Crystal record: Sr2Li3AgAl2Se8 (P2)

This crystal was derived from BaAg2AlSe4 (I222) by replacing Ba by Sr, then replacing 75% of the Ag by Li in an ordered pattern.

PBEsol: plane-wave DFT (GPAW), gave the structure
HSE06: hybrid DFT (VASP), at the PBEsol geometry
TASK: meta-GGA DFT (VASP), at the PBEsol geometry

Computing times, on virtual CPUs of a shared Intel Xeon server
Method | k-points | One run
PBEsol (GPAW) | 4×4×4 | 4 min on 4 CPUs
r2SCAN (VASP) | 4×4×4 | not given
TASK (VASP) | 4×4×4 | not given
HSE06 (VASP) | 3×3×2 | not given
One run is the wall time to compute the 16-atom cell from scratch, at fixed geometry with those k-points, plus any analysis of its bands, orbitals and charges, which differs between methods.

TASK is a meta-GGA for band gaps, whose exchange depends strongly on the kinetic energy density, with LDA correlation.

The crystal is monoclinic, P2 (No. 3), with a = 6.908 Å, b = 7.855 Å, c = 6.913 Å, β = 90.3°. Its sites are Al 1b (0, 0.999, 1/2), 1c (1/2, 0.502, 0); Se 2e (0.204, 0.821, 0.299), 2e (0.293, 0.340, 0.198), 2e (0.200, 0.163, 0.704), 2e (0.699, 0.681, 0.206); Li 1a (0, 0.738, 0), 1d (1/2, 0.252, 1/2), 1a (0, 0.246, 0); Ag 1d (1/2, 0.752, 1/2); Sr 1c (1/2, 0.014, 0), 1b (0, 0.487, 1/2). Sr has 8 Se at 3.13 to 3.29 Å; Li has 4 Se at 2.55 to 2.62 Å; Al has 4 Se at 2.36 to 2.42 Å.

The machine-learned potential SevenNet-0 relaxes the crystal into a higher symmetry, or very nearly so. Its PBEsol energy of mixing from SrAg2AlSe4 and SrLi2AlSe4 in the I222 structure is −30 meV/atom.

Property | Method and value
Band gap (eV) | PBEsol gives 0.07, HSE06 gives 0.46, TASK gives 0.25
Formation energy (eV/atom) | PBEsol gives −1.102
Volume per atom (Å³) | PBEsol gives 23.45